Orthorhombic Ga4TeSeS2 from first principles

Ga4TeSeS2 was built from In4TeSeS2 (Fmm2; itself made from InTe by substitution) by replacing In by Ga.

How was it computed?
VASP relaxed the cell in PBEsol, with PBE PAW potentials (S, Ga_d, Se, Te), a 450 eV cutoff, Gaussian smearing of 0.1 eV. A copy was also relaxed with the machine-learned potential SevenNet-0.

Computing times, on virtual CPUs of a shared server
Method | k-points | One run
PBEsol (VASP) | 7×7×7 | 3.1 min on 2 CPUs
SevenNet-0 | n/a | under 1 s on 1 CPU
One run is the wall time to compute the 8-atom cell from scratch, at fixed geometry with those k-points, plus any analysis of its bands, orbitals and charges, which differs between methods.

A machine-learned potential finds that this structure, once disturbed, distorts and gains at least 16 meV per atom. The formation energy's elemental references include the S8 molecule.

Where are the atoms?
{"space_group": "Fmm2 (No. 42)", "abc_angstrom": [6.197, 10.704, 10.912], "angles": [90, 90, 90], "sites": [["S", "8c", 0, 0.1659, 0.0081], ["Se", "4a", 0, 0, 0.6753], ["Ga", "8b", 0.25, 0.25, 0.2354], ["Ga", "8d", 0.237, 0, 0.0082], ["Te", "4a", 0, 0, 0.3214]]}

What does the calculation predict?
Method | Formation energy (eV/atom) | Volume per atom (Å³)
PBEsol | −0.370 | 22.62
SevenNet-0 | −0.398 | 25.50

It has no band gap in PBEsol.

What is known of its stability?
At 0 K, SevenNet-0 finds it unstable, with imaginary vibration at the zone centre (down to 72i cm⁻¹).